Relaxed structures: RbAuSe

Biaxial strain was applied to RbAuSe in the (100) plane. Positive strain is tensile. The atoms and the rest of the lattice relaxed, so that the only stress is the imposed one.

RbAuSe (Cmcm), relaxed in PW91 (Quantum ESPRESSO):
{"group": "Cmcm", "cell": {"a": 6.925, "b": 8.407, "c": 7.266}, "sites": [["Au", "4a", 0, 0, 0], ["Rb", "4c", 0, 0.3639, 0.75], ["Se", "4c", 0, 0.196, 0.25]]}

RbAuSe (Cmcm), +0.8% biaxial strain in the (100) plane, relaxed in PBEsol (VASP):
{"group": "Cmcm", "cell": {"a": 6.758, "b": 8.425, "c": 6.846}, "sites": [["Au", "4a", 0, 0, 0], ["Rb", "4c", 0, 0.3641, 0.75], ["Se", "4c", 0, 0.2037, 0.25]]}

RbAuSe (Cmcm), +0.8% biaxial strain in the (100) plane, relaxed in PW91 (SIESTA):
{"group": "Cmcm", "cell": {"a": 6.805, "b": 8.742, "c": 6.877}, "sites": [["Au", "4a", 0, 0, 0], ["Rb", "4c", 0, 0.3618, 0.75], ["Se", "4c", 0, 0.2079, 0.25]]}

RbAuSe (Cmcm), +1.6% biaxial strain in the (100) plane, relaxed in PBEsol (VASP):
{"group": "Cmcm", "cell": {"a": 6.756, "b": 8.492, "c": 6.901}, "sites": [["Au", "4a", 0, 0, 0], ["Rb", "4c", 0, 0.3627, 0.75], ["Se", "4c", 0, 0.2007, 0.25]]}

RbAuSe (Cmcm), +1.6% biaxial strain in the (100) plane, relaxed in PW91 (SIESTA):
{"group": "Cmcm", "cell": {"a": 6.802, "b": 8.812, "c": 6.931}, "sites": [["Au", "4a", 0, 0, 0], ["Rb", "4c", 0, 0.3603, 0.75], ["Se", "4c", 0, 0.2051, 0.25]]}

RbAuSe (Cmcm), +2.4% biaxial strain in the (100) plane, relaxed in PBEsol (VASP):
{"group": "Cmcm", "cell": {"a": 6.756, "b": 8.559, "c": 6.955}, "sites": [["Au", "4a", 0, 0, 0], ["Rb", "4c", 0, 0.3608, 0.75], ["Se", "4c", 0, 0.1976, 0.25]]}

RbAuSe (Cmcm), +2.4% biaxial strain in the (100) plane, relaxed in PW91 (Quantum ESPRESSO):
{"group": "Cmcm", "cell": {"a": 6.91, "b": 8.601, "c": 7.447}, "sites": [["Au", "4a", 0, 0, 0], ["Rb", "4c", 0, 0.3599, 0.75], ["Se", "4c", 0, 0.1863, 0.25]]}

RbAuSe (Cmcm), +2.4% biaxial strain in the (100) plane, other dimensions held, relaxed in PBEsol (VASP):
{"group": "Cmcm", "cell": {"a": 6.762, "b": 8.559, "c": 6.955}, "sites": [["Au", "4a", 0, 0, 0], ["Rb", "4c", 0, 0.3606, 0.75], ["Se", "4c", 0, 0.1976, 0.25]]}

RbAuSe (Cmcm), +2.4% biaxial strain in the (100) plane, other dimensions held, relaxed in PW91 (SIESTA):
{"group": "Cmcm", "cell": {"a": 6.811, "b": 8.881, "c": 6.986}, "sites": [["Au", "4a", 0, 0, 0], ["Rb", "4c", 0, 0.3582, 0.75], ["Se", "4c", 0, 0.2021, 0.25]]}
